Crystal record: Hf4NiGaN2 (P-6m2)

Hf4NiGaN2 was derived from Hf4ZnGaN2 (P-6m2) by replacing Zn by Ni.

VASP relaxed the cell in r2SCAN, with PBE PAW potentials (N, Ni, Ga_d, Hf_pv), a 520 eV cutoff, Gaussian smearing of 0.1 eV. That geometry also served for RPA@r2SCAN (VASP). A copy was also relaxed with the machine-learned potential PET-OMat-S.

Computing times, on virtual CPUs of a shared Intel Xeon server
Method | k-points | One run
r2SCAN (VASP) | 14×14×3 | not given
rSCAN (VASP) | 14×14×3 | not given
mBEEF (VASP) | 14×14×3 | not given
RPA@r2SCAN (VASP) | n/a | not given
PET-OMat-S | n/a | under 1 s on 1 CPU
PBEsol+DMFT (w2dynamics) | 16×16×4 | 5 min on 8 CPUs
One run is the wall time to compute the 8-atom cell from scratch, at fixed geometry with those k-points, plus any analysis of its bands, orbitals and charges, which differs between methods. The RPA's time for a cell covers about twenty starts of its program, on the primitive cell and several k-meshes, which count as one run. DMFT's k-points and times are for primitive cells, which can have fewer atoms, and one run covers its bands and all the iterations of its loop.

The properties listed below are for a state with no moment on Ni. The RPA's numerical error is about 5 meV per atom in a crystal with a clear gap and 15 in one without, or at times three times that, so it doesn't resolve smaller differences. Its formation energies count from magnetic elements whose own energies can be 0.1 to 0.2 eV per atom off. The density of states is a broadened average over interpolated bands, and can be 20% or more from the value at the Fermi level itself.

data_Hf4NiGaN2
_symmetry_space_group_name_H-M 'P-6m2'
_symmetry_Int_Tables_number 187
_cell_length_a 3.187
_cell_length_b 3.187
_cell_length_c 13.41
_cell_angle_alpha 90
_cell_angle_beta 90
_cell_angle_gamma 120
loop_
_atom_site_label
_atom_site_fract_x
_atom_site_fract_y
_atom_site_fract_z
N1 0.3333 0.6667 0.2417
Ni1 0.6667 0.3333 0
Ga1 0 0 0.5
Hf1 0.6667 0.3333 0.3363
Hf2 0 0 0.1444

At 0 K, PET-OMat-S finds no imaginary vibration in a supercell of 32 atoms.

Property | r2SCAN | RPA@r2SCAN | PET-OMat-S
Formation energy (eV/atom) | −1.159 | −1.023 | −1.077
Volume per atom (Å³) | 14.75 | n/a | 14.98
Bulk modulus (GPa) | n/a | n/a | 163
Density of states at E_F (states/eV per atom) | 0.60 | n/a | n/a

It has no band gap in r2SCAN. Dynamical mean-field theory (PBEsol+DMFT in w2dynamics; U = 8.9 eV and J = 0.93 eV on Ni d; a static U of 6 eV on N p) describes the paramagnet at 600 K. Such results depend on U and J, and some true Mott insulators stay metals. The paramagnet is a Fermi liquid. It has a mass enhancement of 1.1 and no large unscreened d moment.